Relaxed structures: Ni5Al3

Biaxial strain was applied to Ni5Al3 in the (100) plane. Positive strain is tensile. The atoms and the rest of the lattice relaxed, so that the only stress is the imposed one.

Ni5Al3 (Cmmm), relaxed in optB88-vdW (SIESTA):
{"group": "Cmmm", "cell": {"a": 6.667, "b": 7.501, "c": 3.778}, "sites": [["Al", "2b", 0, 0.5, 0], ["Al", "4j", 0, 0.22, 0.5], ["Ni", "2a", 0, 0, 0], ["Ni", "4e", 0.25, 0.25, 0], ["Ni", "4h", 0.2233, 0.5, 0.5]]}

Ni5Al3 (Cmmm), -1% biaxial strain in the (100) plane, relaxed in r2SCAN (our DFT code):
{"group": "Cmmm", "cell": {"a": 6.676, "b": 7.317, "c": 3.688}, "sites": [["Al", "2b", 0, 0.5, 0], ["Al", "4j", 0, 0.2208, 0.5], ["Ni", "2a", 0, 0, 0], ["Ni", "4e", 0.25, 0.25, 0], ["Ni", "4h", 0.2248, 0.5, 0.5]]}

Ni5Al3 (Cmmm), -1% biaxial strain in the (100) plane, relaxed in PBEsol (our DFT code):
{"group": "Cmmm", "cell": {"a": 6.679, "b": 7.31, "c": 3.681}, "sites": [["Al", "2b", 0, 0.5, 0], ["Al", "4j", 0, 0.2205, 0.5], ["Ni", "2a", 0, 0, 0], ["Ni", "4e", 0.25, 0.25, 0], ["Ni", "4h", 0.2251, 0.5, 0.5]]}

Ni5Al3 (Cmmm), -1% biaxial strain in the (100) plane, relaxed in LDA (VASP):
{"group": "Cmmm", "cell": {"a": 6.606, "b": 7.248, "c": 3.651}, "sites": [["Al", "2b", 0, 0.5, 0], ["Al", "4j", 0, 0.2198, 0.5], ["Ni", "2a", 0, 0, 0], ["Ni", "4e", 0.25, 0.25, 0], ["Ni", "4h", 0.2246, 0.5, 0.5]]}

Ni5Al3 (Cmmm), -1% biaxial strain in the (100) plane, relaxed in r2SCAN+rVV10 (our DFT code):
{"group": "Cmmm", "cell": {"a": 6.661, "b": 7.299, "c": 3.679}, "sites": [["Al", "2b", 0, 0.5, 0], ["Al", "4j", 0, 0.221, 0.5], ["Ni", "2a", 0, 0, 0], ["Ni", "4e", 0.25, 0.25, 0], ["Ni", "4h", 0.225, 0.5, 0.5]]}

Ni5Al3 (Cmmm), -1% biaxial strain in the (100) plane, relaxed in OFR2 (VASP):
{"group": "Cmmm", "cell": {"a": 6.689, "b": 7.293, "c": 3.672}, "sites": [["Al", "2b", 0, 0.5, 0], ["Al", "4j", 0, 0.2212, 0.5], ["Ni", "2a", 0, 0, 0], ["Ni", "4e", 0.25, 0.25, 0], ["Ni", "4h", 0.2259, 0.5, 0.5]]}

Ni5Al3 (Cmmm), -1% biaxial strain in the (100) plane, relaxed in HSE06 (our DFT code):
{"group": "Cmmm", "cell": {"a": 6.67, "b": 7.333, "c": 3.682}, "sites": [["Al", "2b", 0, 0.5, 0], ["Al", "4j", 0, 0.2165, 0.5], ["Ni", "2a", 0, 0, 0], ["Ni", "4e", 0.25, 0.25, 0], ["Ni", "4h", 0.2207, 0.5, 0.5]]}

Ni5Al3 (Cmmm), +1% biaxial strain in the (100) plane, relaxed in r2SCAN (our DFT code):
{"group": "Cmmm", "cell": {"a": 6.496, "b": 7.465, "c": 3.763}, "sites": [["Al", "2b", 0, 0.5, 0], ["Al", "4j", 0, 0.2212, 0.5], ["Ni", "2a", 0, 0, 0], ["Ni", "4e", 0.25, 0.25, 0], ["Ni", "4h", 0.2232, 0.5, 0.5]]}

Ni5Al3 (Cmmm), +1% biaxial strain in the (100) plane, relaxed in PBEsol (our DFT code):
{"group": "Cmmm", "cell": {"a": 6.498, "b": 7.458, "c": 3.755}, "sites": [["Al", "2b", 0, 0.5, 0], ["Al", "4j", 0, 0.2206, 0.5], ["Ni", "2a", 0, 0, 0], ["Ni", "4e", 0.25, 0.25, 0], ["Ni", "4h", 0.2231, 0.5, 0.5]]}

Ni5Al3 (Cmmm), +1% biaxial strain in the (100) plane, relaxed in LDA (VASP):
{"group": "Cmmm", "cell": {"a": 6.423, "b": 7.395, "c": 3.725}, "sites": [["Al", "2b", 0, 0.5, 0], ["Al", "4j", 0, 0.22, 0.5], ["Ni", "2a", 0, 0, 0], ["Ni", "4e", 0.25, 0.25, 0], ["Ni", "4h", 0.2227, 0.5, 0.5]]}

Ni5Al3 (Cmmm), +1% biaxial strain in the (100) plane, relaxed in r2SCAN+rVV10 (our DFT code):
{"group": "Cmmm", "cell": {"a": 6.481, "b": 7.446, "c": 3.753}, "sites": [["Al", "2b", 0, 0.5, 0], ["Al", "4j", 0, 0.2214, 0.5], ["Ni", "2a", 0, 0, 0], ["Ni", "4e", 0.25, 0.25, 0], ["Ni", "4h", 0.2234, 0.5, 0.5]]}

Ni5Al3 (Cmmm), +1% biaxial strain in the (100) plane, relaxed in OFR2 (VASP):
{"group": "Cmmm", "cell": {"a": 6.51, "b": 7.44, "c": 3.746}, "sites": [["Al", "2b", 0, 0.5, 0], ["Al", "4j", 0, 0.2214, 0.5], ["Ni", "2a", 0, 0, 0], ["Ni", "4e", 0.25, 0.25, 0], ["Ni", "4h", 0.2241, 0.5, 0.5]]}

Ni5Al3 (Cmmm), +1% biaxial strain in the (100) plane, relaxed in HSE06 (our DFT code):
{"group": "Cmmm", "cell": {"a": 6.503, "b": 7.481, "c": 3.757}, "sites": [["Al", "2b", 0, 0.5, 0], ["Al", "4j", 0, 0.217, 0.5], ["Ni", "2a", 0, 0, 0], ["Ni", "4e", 0.25, 0.25, 0], ["Ni", "4h", 0.2199, 0.5, 0.5]]}

Ni5Al3 (Cmmm), +2% biaxial strain in the (100) plane, relaxed in r2SCAN (our DFT code):
{"group": "Cmmm", "cell": {"a": 6.386, "b": 7.539, "c": 3.8}, "sites": [["Al", "2b", 0, 0.5, 0], ["Al", "4j", 0, 0.2224, 0.5], ["Ni", "2a", 0, 0, 0], ["Ni", "4e", 0.25, 0.25, 0], ["Ni", "4h", 0.2234, 0.5, 0.5]]}

Ni5Al3 (Cmmm), +2% biaxial strain in the (100) plane, relaxed in PBEsol (our DFT code):
{"group": "Cmmm", "cell": {"a": 6.39, "b": 7.532, "c": 3.792}, "sites": [["Al", "2b", 0, 0.5, 0], ["Al", "4j", 0, 0.2214, 0.5], ["Ni", "2a", 0, 0, 0], ["Ni", "4e", 0.25, 0.25, 0], ["Ni", "4h", 0.2228, 0.5, 0.5]]}

Ni5Al3 (Cmmm), +2% biaxial strain in the (100) plane, relaxed in LDA (VASP):
{"group": "Cmmm", "cell": {"a": 6.313, "b": 7.468, "c": 3.762}, "sites": [["Al", "2b", 0, 0.5, 0], ["Al", "4j", 0, 0.221, 0.5], ["Ni", "2a", 0, 0, 0], ["Ni", "4e", 0.25, 0.25, 0], ["Ni", "4h", 0.2227, 0.5, 0.5]]}

Ni5Al3 (Cmmm), +2% biaxial strain in the (100) plane, relaxed in r2SCAN+rVV10 (our DFT code):
{"group": "Cmmm", "cell": {"a": 6.371, "b": 7.52, "c": 3.79}, "sites": [["Al", "2b", 0, 0.5, 0], ["Al", "4j", 0, 0.2226, 0.5], ["Ni", "2a", 0, 0, 0], ["Ni", "4e", 0.25, 0.25, 0], ["Ni", "4h", 0.2237, 0.5, 0.5]]}

Ni5Al3 (Cmmm), +2% biaxial strain in the (100) plane, relaxed in OFR2 (VASP):
{"group": "Cmmm", "cell": {"a": 6.404, "b": 7.514, "c": 3.783}, "sites": [["Al", "2b", 0, 0.5, 0], ["Al", "4j", 0, 0.2221, 0.5], ["Ni", "2a", 0, 0, 0], ["Ni", "4e", 0.25, 0.25, 0], ["Ni", "4h", 0.2238, 0.5, 0.5]]}

Ni5Al3 (Cmmm), +2% biaxial strain in the (100) plane, relaxed in HSE06 (our DFT code):
{"group": "Cmmm", "cell": {"a": 6.417, "b": 7.555, "c": 3.794}, "sites": [["Al", "2b", 0, 0.5, 0], ["Al", "4j", 0, 0.2178, 0.5], ["Ni", "2a", 0, 0, 0], ["Ni", "4e", 0.25, 0.25, 0], ["Ni", "4h", 0.2201, 0.5, 0.5]]}

Ni5Al3 (Cmmm), +2% biaxial strain in the (100) plane, relaxed in optB88-vdW (SIESTA):
{"group": "Cmmm", "cell": {"a": 6.455, "b": 7.651, "c": 3.854}, "sites": [["Al", "2b", 0, 0.5, 0], ["Al", "4j", 0, 0.2213, 0.5], ["Ni", "2a", 0, 0, 0], ["Ni", "4e", 0.25, 0.25, 0], ["Ni", "4h", 0.2225, 0.5, 0.5]]}

Ni5Al3 (Cmmm), +2% biaxial strain in the (100) plane, other dimensions held, relaxed in r2SCAN (our DFT code):
{"group": "Cmmm", "cell": {"a": 6.589, "b": 7.539, "c": 3.8}, "sites": [["Al", "2b", 0, 0.5, 0], ["Al", "4j", 0, 0.2203, 0.5], ["Ni", "2a", 0, 0, 0], ["Ni", "4e", 0.25, 0.25, 0], ["Ni", "4h", 0.2228, 0.5, 0.5]]}

Ni5Al3 (Cmmm), +2% biaxial strain in the (100) plane, other dimensions held, relaxed in PBEsol (our DFT code):
{"group": "Cmmm", "cell": {"a": 6.591, "b": 7.532, "c": 3.792}, "sites": [["Al", "2b", 0, 0.5, 0], ["Al", "4j", 0, 0.2197, 0.5], ["Ni", "2a", 0, 0, 0], ["Ni", "4e", 0.25, 0.25, 0], ["Ni", "4h", 0.2227, 0.5, 0.5]]}

Ni5Al3 (Cmmm), +2% biaxial strain in the (100) plane, other dimensions held, relaxed in LDA (VASP):
{"group": "Cmmm", "cell": {"a": 6.517, "b": 7.468, "c": 3.762}, "sites": [["Al", "2b", 0, 0.5, 0], ["Al", "4j", 0, 0.219, 0.5], ["Ni", "2a", 0, 0, 0], ["Ni", "4e", 0.25, 0.25, 0], ["Ni", "4h", 0.2221, 0.5, 0.5]]}

Ni5Al3 (Cmmm), +2% biaxial strain in the (100) plane, other dimensions held, relaxed in r2SCAN+rVV10 (our DFT code):
{"group": "Cmmm", "cell": {"a": 6.573, "b": 7.52, "c": 3.79}, "sites": [["Al", "2b", 0, 0.5, 0], ["Al", "4j", 0, 0.2205, 0.5], ["Ni", "2a", 0, 0, 0], ["Ni", "4e", 0.25, 0.25, 0], ["Ni", "4h", 0.2231, 0.5, 0.5]]}

Ni5Al3 (Cmmm), +2% biaxial strain in the (100) plane, other dimensions held, relaxed in OFR2 (VASP):
{"group": "Cmmm", "cell": {"a": 6.601, "b": 7.514, "c": 3.783}, "sites": [["Al", "2b", 0, 0.5, 0], ["Al", "4j", 0, 0.2205, 0.5], ["Ni", "2a", 0, 0, 0], ["Ni", "4e", 0.25, 0.25, 0], ["Ni", "4h", 0.2235, 0.5, 0.5]]}

Ni5Al3 (Cmmm), +2% biaxial strain in the (100) plane, other dimensions held, relaxed in HSE06 (our DFT code):
{"group": "Cmmm", "cell": {"a": 6.585, "b": 7.555, "c": 3.794}, "sites": [["Al", "2b", 0, 0.5, 0], ["Al", "4j", 0, 0.216, 0.5], ["Ni", "2a", 0, 0, 0], ["Ni", "4e", 0.25, 0.25, 0], ["Ni", "4h", 0.2193, 0.5, 0.5]]}
